Trigonal Ba2SrMn2O8 from first principles

Ba2SrMn2O8 was modelled from Ba3Mn2O8 (R-3m) by replacing 33.3% of the Ba by Sr in an ordered pattern.

How was it computed?
Structure relaxed by HSE06 in our DFT code. Also run on that structure: PBEsol+U (VASP; U = 3.9 eV on Mn d) and local-orbital LDA+U (SIESTA; U = 4 eV on Mn 3d). Relaxed separately: r2SCAN (our DFT code).

Computing times, on virtual CPUs of a shared Intel Xeon server
Method | k-points | One run
HSE06 (our DFT code) | 3×3×3 | 94 s on 2 CPUs
r2SCAN (our DFT code) | 5×5×5 | 3.9 min on 1 CPU
PBEsol+U (VASP) | 5×5×5 | not given
LDA+U (SIESTA) | 5×5×5 | not given
r2SCAN+rVV10 (our DFT code) | 5×5×5 | 2 min on 1 CPU
MS0 (VASP) | 5×5×5 | not given
HISS (our DFT code) | 3×3×3 | 98 s on 2 CPUs
One run is the wall time to compute the 13-atom cell from scratch, at fixed geometry with those k-points, plus any analysis of its bands, orbitals and charges, which differs between methods. Semilocal runs correct the energies, forces and stresses of HSE06 (our DFT code) and HISS (our DFT code) for a coarse k-mesh, and a single run's time leaves them out.

The formation energy's elemental references include antiferromagnetic fcc Mn. The HSE06 k-mesh is coarse, which can put its gap about 0.05 eV off. Bulk Ba2SrMn2O8 was computed with parallel spins. At its relaxed geometry under PBEsol, the lower of two antiparallel starts ends within 15 meV per magnetic atom, so the true order is left open.

Where are the atoms?
The crystal is trigonal, R-3m (No. 166, hexagonal axes), with a = 5.686 Å, c = 21.057 Å. Its sites are O 6c (0, 0, 0.3257), 18h (0.1719, 0.3437, 0.0971); Mn 6c (0, 0, 0.4040); Sr 3a (0, 0, 0); Ba 6c (0, 0, 0.2060). Sr has 6 O at 2.65 Å; Mn has 4 O at 1.65 to 1.68 Å.

What is known of its stability?
At 0 K, HSE06 finds it unstable, with imaginary vibration at the zone centre (down to 51i cm⁻¹).

What does the calculation predict?
Property | HSE06 | r2SCAN | PBEsol+U | LDA+U
Band gap (eV) | 3.40 | 1.72 | 1.73 | 1.62
Formation energy (eV/atom) | −2.192 | −2.549 | n/a | n/a
Spin moment per atom (μB) | 0.31 | 0.31 | 0.31 | 0.31
Volume per atom (Å³) | 15.12 | 15.07 | n/a | n/a
Harmonic-mean electron mass (m_e) | n/a | 1.631 | n/a | n/a

The hybrid HISS in our DFT code disagrees on the band gap, giving 4.30 eV. PBEsol+DMFT in the program w2dynamics has no result, as its self-consistent loop didn't settle.